Relaxed structures: PdSeS

Biaxial strain was applied to PdSeS in the (001) plane. Positive strain is tensile. Indices refer to the conventional cell of the ordered crystal (Pca21). The atoms and the rest of the lattice relaxed, so that the only stress is the imposed one.

PdSeS (Pca21), -2% biaxial strain in the (001) plane, relaxed in rev-vdW-DF2 (VASP):
{"group": "Pca2_1", "cell": {"a": 5.663, "b": 5.571, "c": 7.736}, "sites": [["Pd", "4a", 0.0067, 0.2569, 0.4953], ["S", "4a", 0.1123, 0.3587, 0.9084], ["Se", "4a", 0.1139, 0.853, 0.5964]]}

PdSeS (Pca21), -1% biaxial strain in the (001) plane, relaxed in rev-vdW-DF2 (VASP):
{"group": "Pca2_1", "cell": {"a": 5.721, "b": 5.628, "c": 7.568}, "sites": [["Pd", "4a", 0.0049, 0.2569, 0.495], ["S", "4a", 0.1151, 0.3605, 0.9094], ["Se", "4a", 0.1133, 0.8549, 0.5956]]}

PdSeS (Pca21), +1% biaxial strain in the (001) plane, relaxed in rev-vdW-DF2 (VASP):
{"group": "Pca2_1", "cell": {"a": 5.837, "b": 5.742, "c": 7.194}, "sites": [["Pd", "4a", 0.0037, 0.257, 0.4944], ["S", "4a", 0.1173, 0.3625, 0.9103], ["Se", "4a", 0.113, 0.8574, 0.5953]]}

PdSeS (Pca21), +2% biaxial strain in the (001) plane, relaxed in rev-vdW-DF2 (VASP):
{"group": "Pca2_1", "cell": {"a": 5.894, "b": 5.798, "c": 6.995}, "sites": [["Pd", "4a", 0.0037, 0.2571, 0.4941], ["S", "4a", 0.117, 0.3627, 0.9098], ["Se", "4a", 0.1127, 0.8579, 0.596]]}

PdSeS (Pca21), +2% biaxial strain in the (001) plane, other dimensions held, relaxed in rev-vdW-DF2 (VASP):
{"group": "Pca2_1", "cell": {"a": 5.894, "b": 5.798, "c": 7.374}, "sites": [["Pd", "4a", 0.0011, 0.257, 0.4944], ["S", "4a", 0.1209, 0.3644, 0.9154], ["Se", "4a", 0.112, 0.8588, 0.5902]]}
